Relaxed structures: SiC

Hydrostatic pressure was applied to SiC. The atoms and the lattice relaxed at each pressure.

SiC (F-43m), at 2.5 GPa, relaxed in PBE (Quantum ESPRESSO):
{"group": "F-43m", "cell": {"a": 4.362}, "sites": [["C", "4a", 0, 0, 0], ["Si", "4c", 0.25, 0.25, 0.25]]}

SiC (F-43m), at 5 GPa, relaxed in PBE (Quantum ESPRESSO):
{"group": "F-43m", "cell": {"a": 4.346}, "sites": [["C", "4a", 0, 0, 0], ["Si", "4c", 0.25, 0.25, 0.25]]}

SiC (F-43m), at 7.5 GPa, relaxed in PBE (Quantum ESPRESSO):
{"group": "F-43m", "cell": {"a": 4.331}, "sites": [["C", "4a", 0, 0, 0], ["Si", "4c", 0.25, 0.25, 0.25]]}

SiC (F-43m), at 10 GPa, relaxed in PBE (Quantum ESPRESSO):
{"group": "F-43m", "cell": {"a": 4.316}, "sites": [["C", "4a", 0, 0, 0], ["Si", "4c", 0.25, 0.25, 0.25]]}
